Relaxed structures: Co8SiGe3

In Co8SiGe3, every Co atom was replaced by Ni or Ru. Each began in the structure of Co8SiGe3, and the atoms and the lattice relaxed within its symmetry.

Co8SiGe3 (P-6m2), spin-polarized, unstable to distortion according to a learned potential, relaxed in PBE (VASP):
{"group": "P-6m2", "cell": {"a": 3.97, "c": 9.978}, "sites": [["Co", "1c", "1/3", "2/3", 0], ["Co", "1d", "1/3", "2/3", 0.5], ["Co", "2g", 0, 0, 0.2376], ["Co", "2i", "2/3", "1/3", 0.1201], ["Co", "2i", "2/3", "1/3", 0.3719], ["Ge", "1b", 0, 0, 0.5], ["Ge", "2h", "1/3", "2/3", 0.2524], ["Si", "1a", 0, 0, 0]]}

Ni8SiGe3 (P-6m2), unstable to distortion according to a learned potential, relaxed in PBE (VASP):
{"group": "P-6m2", "cell": {"a": 4.001, "c": 10.154}, "sites": [["Ge", "1b", 0, 0, 0.5], ["Ge", "2h", "1/3", "2/3", 0.2513], ["Ni", "1c", "1/3", "2/3", 0], ["Ni", "1d", "1/3", "2/3", 0.5], ["Ni", "2g", 0, 0, 0.2393], ["Ni", "2i", "2/3", "1/3", 0.1209], ["Ni", "2i", "2/3", "1/3", 0.3731], ["Si", "1a", 0, 0, 0]]}

Ru8SiGe3 (P-6m2), held on the lattice of Co8SiGe3, relaxed in PBE (VASP):
{"group": "P-6m2", "cell": {"a": 3.97, "c": 9.977}, "sites": [["Ge", "1b", 0, 0, 0.5], ["Ge", "2h", "1/3", "2/3", 0.2525], ["Ru", "1c", "1/3", "2/3", 0], ["Ru", "1d", "1/3", "2/3", 0.5], ["Ru", "2g", 0, 0, 0.2432], ["Ru", "2i", "2/3", "1/3", 0.1225], ["Ru", "2i", "2/3", "1/3", 0.3736], ["Si", "1a", 0, 0, 0]]}
